Cs2BaPb2Te4 (C2/m)

Cs2BaPb2Te4 was built from Cs2BaSn2Te4 (C2/m) by replacing Sn by Pb.

We optimised the atoms and lattice with plane-wave HSE06 in VASP, keeping the symmetry. We then ran TPSS (VASP) on the result. For comparison we relaxed it with r2SCAN (VASP) and the machine-learned potential MACE-MPA-0+D3(BJ).

Computing times, on virtual CPUs of a shared Intel Xeon server
Method | k-points | One run
HSE06 (VASP) | 4×2×4 | 26 min on 16 CPUs
r2SCAN (VASP) | 6×3×6 | 6.3 min on 8 CPUs
HLE17 (VASP) | 6×3×6 | 12 min on 4 CPUs
TPSS (VASP) | 6×3×6 | 13 min on 2 CPUs
MACE-MPA-0+D3(BJ) | n/a | under 1 s on 1 CPU
One run is the wall time to compute the 9-atom cell from scratch, at fixed geometry with those k-points, plus any analysis of its bands, orbitals and charges, which differs between methods. Semilocal runs correct the energies, forces and stresses of HSE06 (VASP) for a coarse k-mesh, and a single run's time leaves them out.

Spin-orbit coupling is left out of the properties listed below, though the crystal holds Pb and Te. The HSE06 k-mesh is coarse, which can put its gap about 0.05 eV off.

data_Cs2BaPb2Te4
_symmetry_space_group_name_H-M 'C2/m'
_symmetry_Int_Tables_number 12
_cell_length_a 20.096
_cell_length_b 4.68
_cell_length_c 9.739
_cell_angle_alpha 90
_cell_angle_beta 117.39
_cell_angle_gamma 90
loop_
_atom_site_label
_atom_site_fract_x
_atom_site_fract_y
_atom_site_fract_z
Pb1 0.6919 0 0.0353
Te1 0.192 0 0.2395
Te2 0.4608 0 0.2203
Cs1 0.1194 0 0.549
Ba1 0 0 0

At 0 K, MACE-MPA-0+D3(BJ) finds no imaginary vibration in a supercell of 18 atoms.

Band gap (eV): HSE06 gives 1.38, r2SCAN gives 1.12, TPSS gives 0.97
Formation energy (eV/atom): HSE06 gives −1.053, r2SCAN gives −1.130, MACE-MPA-0+D3(BJ) gives −0.896
Volume per atom (Å³): HSE06 gives 45.18, r2SCAN gives 45.01, MACE-MPA-0+D3(BJ) gives 43.52
Bulk modulus (GPa): MACE-MPA-0+D3(BJ) gives 14
Harmonic-mean electron mass (m_e): r2SCAN gives 0.303
Harmonic-mean hole mass (m_e): r2SCAN gives 1.14

In HSE06 the gap is nearly direct.